Relaxed structures: AlGa3B4N4As4

In AlGa3B4N4As4, every As atom was replaced by P or Sb. Each began in the structure of AlGa3B4N4As4, and the atoms and the lattice relaxed within its symmetry.

AlGa3B4N4P4 (P-6m2), held on the lattice of AlGa3B4N4As4, relaxed in PBE+D3(BJ) (VASP):
{"group": "P-6m2", "cell": {"a": 6.564, "c": 6.67}, "sites": [["Al", "1c", "1/3", "2/3", 0], ["B", "1d", "1/3", "2/3", 0.5], ["B", "3k", 0.3334, 0.1667, 0.5], ["Ga", "3j", 0.3318, 0.1659, 0], ["N", "1e", "2/3", "1/3", 0], ["N", "3j", 0.17, 0.34, 0], ["P", "1b", 0, 0, 0.5], ["P", "3k", 0.5, 0, 0.5]]}
